Relaxed structures: MgCu2SnTe4

The amount of Cd in MgCu2SnTe4 was varied, by putting it in place of one Cu atom in cells of 64, 32 and 16 atoms. In each cell the atoms and the lattice relaxed.

MgCu2SnTe4 (P-42m), relaxed in rVV10 (VASP):
{"group": "P-42m", "cell": {"a": 6.307, "c": 6.292}, "sites": [["Cu", "2e", 0, 0.5, 0], ["Mg", "1b", 0.5, 0.5, 0.5], ["Sn", "1c", 0, 0, 0.5], ["Te", "4n", 0.2557, 0.2557, 0.2191]]}

MgCu2SnTe4 (P-42m), relaxed in r2SCAN+D3(BJ) (our DFT code):
{"group": "P-42m", "cell": {"a": 6.179, "c": 6.159}, "sites": [["Cu", "2e", 0, 0.5, 0], ["Mg", "1b", 0.5, 0.5, 0.5], ["Sn", "1c", 0, 0, 0.5], ["Te", "4n", 0.2535, 0.2535, 0.22]]}

MgCu2SnTe4 (P-42m), relaxed in rMS-RPBEl (VASP):
{"group": "P-42m", "cell": {"a": 6.247, "c": 6.224}, "sites": [["Cu", "2e", 0, 0.5, 0], ["Mg", "1b", 0.5, 0.5, 0.5], ["Sn", "1c", 0, 0, 0.5], ["Te", "4n", 0.253, 0.253, 0.2162]]}

MgCu2SnTe4 (P-42m), relaxed in HSE06 (our DFT code):
{"group": "P-42m", "cell": {"a": 6.242, "c": 6.196}, "sites": [["Cu", "2e", 0, 0.5, 0], ["Mg", "1b", 0.5, 0.5, 0.5], ["Sn", "1c", 0, 0, 0.5], ["Te", "4n", 0.2511, 0.2511, 0.2253]]}

Cd substituting for Cu in MgCu2SnTe4 (P-42m), 6.25% Cd, relaxed in r2SCAN (our DFT code):
{"group": "I222", "cell": {"a": 12.476, "b": 12.5, "c": 24.926}, "sites": [["Cd", "2d", 0, 0.5, 0], ["Cu", "2a", 0, 0, 0], ["Cu", "2b", 0, 0.5, 0.5], ["Cu", "2c", 0, 0, 0.5], ["Cu", "4i", 0, 0, 0.2505], ["Cu", "4j", 0, 0.5, 0.251], ["Cu", "8k", 0.2455, 0.2543, 0.5018], ["Cu", "8k", 0.2498, 0.2498, 0.75], ["Mg", "8k", 0.2463, 0.0023, 0.6269], ["Mg", "8k", 0.2492, 0.4996, 0.3749], ["Sn", "8k", 0.0002, 0.2506, 0.625], ["Sn", "8k", 0.0035, 0.2451, 0.1275], ["Te", "8k", 0.1254, 0.3783, 0.4449], ["Te", "8k", 0.1257, 0.1245, 0.3046], ["Te", "8k", 0.1263, 0.123, 0.5551], ["Te", "8k", 0.1268, 0.3776, 0.1959], ["Te", "8k", 0.1274, 0.3766, 0.6951], ["Te", "8k", 0.1275, 0.1217, 0.0549], ["Te", "8k", 0.1276, 0.1216, 0.8041], ["Te", "8k", 0.1366, 0.3654, 0.9398]]}

Cd substituting for Cu in MgCu2SnTe4 (P-42m), 6.25% Cd, relaxed in PBEsol (our DFT code):
{"group": "I222", "cell": {"a": 12.372, "b": 12.403, "c": 24.747}, "sites": [["Cd", "2d", 0, 0.5, 0], ["Cu", "2a", 0, 0, 0], ["Cu", "2b", 0, 0.5, 0.5], ["Cu", "2c", 0, 0, 0.5], ["Cu", "4i", 0, 0, 0.2507], ["Cu", "4j", 0, 0.5, 0.251], ["Cu", "8k", 0.2457, 0.2542, 0.5017], ["Cu", "8k", 0.2498, 0.2499, 0.75], ["Mg", "8k", 0.2465, 0.0027, 0.6269], ["Mg", "8k", 0.2493, 0.4995, 0.3748], ["Sn", "8k", 0.0003, 0.2506, 0.625], ["Sn", "8k", 0.0038, 0.2448, 0.1275], ["Te", "8k", 0.1257, 0.3786, 0.4458], ["Te", "8k", 0.1261, 0.1242, 0.3037], ["Te", "8k", 0.1266, 0.1227, 0.554], ["Te", "8k", 0.127, 0.3778, 0.1971], ["Te", "8k", 0.1277, 0.3769, 0.696], ["Te", "8k", 0.1278, 0.1212, 0.8031], ["Te", "8k", 0.1279, 0.1212, 0.0539], ["Te", "8k", 0.1372, 0.3652, 0.9405]]}

Cd substituting for Cu in MgCu2SnTe4 (P-42m), 12.5% Cd, relaxed in r2SCAN (our DFT code):
{"group": "I222", "cell": {"a": 12.512, "b": 12.525, "c": 12.562}, "sites": [["Cd", "2a", 0, 0, 0], ["Cu", "2b", 0, 0.5, 0.5], ["Cu", "2c", 0, 0, 0.5], ["Cu", "2d", 0, 0.5, 0], ["Cu", "8k", 0.2461, 0.4964, 0.7541], ["Mg", "8k", 0.2471, 0.2467, 0.5027], ["Sn", "8k", 0.0035, 0.2542, 0.2542], ["Te", "8k", 0.1263, 0.3916, 0.1211], ["Te", "8k", 0.1268, 0.1083, 0.3781], ["Te", "8k", 0.1273, 0.3913, 0.6218], ["Te", "8k", 0.137, 0.1198, 0.8661]]}

Cd substituting for Cu in MgCu2SnTe4 (P-42m), 12.5% Cd, relaxed in PBEsol (our DFT code):
{"group": "I222", "cell": {"a": 12.404, "b": 12.43, "c": 12.465}, "sites": [["Cd", "2a", 0, 0, 0], ["Cu", "2b", 0, 0.5, 0.5], ["Cu", "2c", 0, 0, 0.5], ["Cu", "2d", 0, 0.5, 0], ["Cu", "8k", 0.2462, 0.4963, 0.7539], ["Mg", "8k", 0.2472, 0.2469, 0.503], ["Sn", "8k", 0.0038, 0.2542, 0.2545], ["Te", "8k", 0.1265, 0.3935, 0.121], ["Te", "8k", 0.1273, 0.1065, 0.3785], ["Te", "8k", 0.1276, 0.3933, 0.6215], ["Te", "8k", 0.1376, 0.1184, 0.8658]]}

Cd substituting for Cu in MgCu2SnTe4 (P-42m), 25% Cd, relaxed in r2SCAN (our DFT code):
{"group": "F222", "cell": {"a": 12.578, "b": 12.657, "c": 12.688}, "sites": [["Cd", "4b", 0, 0, 0.5], ["Cu", "4a", 0, 0, 0], ["Cu", "8i", 0.25, 0.0056, 0.75], ["Mg", "8h", 0.25, 0.25, 0.5011], ["Sn", "8j", 0.0121, 0.25, 0.75], ["Te", "16k", 0.1306, 0.106, 0.8817], ["Te", "16k", 0.1334, 0.1188, 0.3663]]}

Cd substituting for Cu in MgCu2SnTe4 (P-42m), 25% Cd, relaxed in PBEsol (our DFT code):
{"group": "F222", "cell": {"a": 12.458, "b": 12.555, "c": 12.592}, "sites": [["Cd", "4b", 0, 0, 0.5], ["Cu", "4a", 0, 0, 0], ["Cu", "8i", 0.25, 0.005, 0.75], ["Mg", "8h", 0.25, 0.25, 0.5017], ["Sn", "8j", 0.0129, 0.25, 0.75], ["Te", "16k", 0.131, 0.1038, 0.882], ["Te", "16k", 0.1338, 0.1179, 0.3661]]}

Cd substituting for Cu in MgCu2SnTe4 (P-42m), 25% Cd, relaxed in rVV10 (VASP):
{"group": "F222", "cell": {"a": 12.75, "b": 12.817, "c": 12.854}, "sites": [["Cd", "4b", 0, 0, 0.5], ["Cu", "4a", 0, 0, 0], ["Cu", "8i", 0.25, 0.0067, 0.75], ["Mg", "8h", 0.25, 0.25, 0.5011], ["Sn", "8j", 0.0118, 0.25, 0.75], ["Te", "16k", 0.1314, 0.1061, 0.8828], ["Te", "16k", 0.1346, 0.1187, 0.367]]}

Cd substituting for Cu in MgCu2SnTe4 (P-42m), 25% Cd, relaxed in r2SCAN+D3(BJ) (our DFT code):
{"group": "F222", "cell": {"a": 12.485, "b": 12.582, "c": 12.612}, "sites": [["Cd", "4b", 0, 0, 0.5], ["Cu", "4a", 0, 0, 0], ["Cu", "8i", 0.25, 0.0052, 0.75], ["Mg", "8h", 0.25, 0.25, 0.5005], ["Sn", "8j", 0.0136, 0.25, 0.75], ["Te", "16k", 0.1313, 0.1056, 0.8824], ["Te", "16k", 0.133, 0.1192, 0.366]]}

Cd substituting for Cu in MgCu2SnTe4 (P-42m), 25% Cd, relaxed in rMS-RPBEl (VASP):
{"group": "F222", "cell": {"a": 12.632, "b": 12.704, "c": 12.737}, "sites": [["Cd", "4b", 0, 0, 0.5], ["Cu", "4a", 0, 0, 0], ["Cu", "8i", 0.25, 0.0066, 0.75], ["Mg", "8h", 0.25, 0.25, 0.5005], ["Sn", "8j", 0.012, 0.25, 0.75], ["Te", "16k", 0.1303, 0.1047, 0.8817], ["Te", "16k", 0.1336, 0.1172, 0.3652]]}

Cd substituting for Cu in MgCu2SnTe4 (P-42m), 25% Cd, relaxed in HSE06 (our DFT code):
{"group": "F222", "cell": {"a": 12.634, "b": 12.638, "c": 12.723}, "sites": [["Cd", "4b", 0, 0, 0.5], ["Cu", "4a", 0, 0, 0], ["Cu", "8i", 0.25, 0.0068, 0.75], ["Mg", "8h", 0.25, 0.25, 0.5024], ["Sn", "8j", 0.0095, 0.25, 0.75], ["Te", "16k", 0.1289, 0.1091, 0.8803], ["Te", "16k", 0.1333, 0.1194, 0.3675]]}

Cd substituting for Cu in MgCu2SnTe4 (P-42m), 25% Cd, relaxed in optB88-vdW (CP2K):
{"group": "F222", "cell": {"a": 12.791, "b": 12.87, "c": 12.882}, "sites": [["Cd", "4c", 0.25, 0.25, 0.25], ["Cu", "4d", 0.25, 0.25, 0.75], ["Cu", "8g", 0, 0, 0.2411], ["Mg", "8f", 0, 0.2451, 0.5], ["Sn", "8e", 0.2364, 0, 0], ["Te", "16k", 0.1172, 0.1148, 0.3669], ["Te", "16k", 0.1178, 0.1346, 0.857]]}
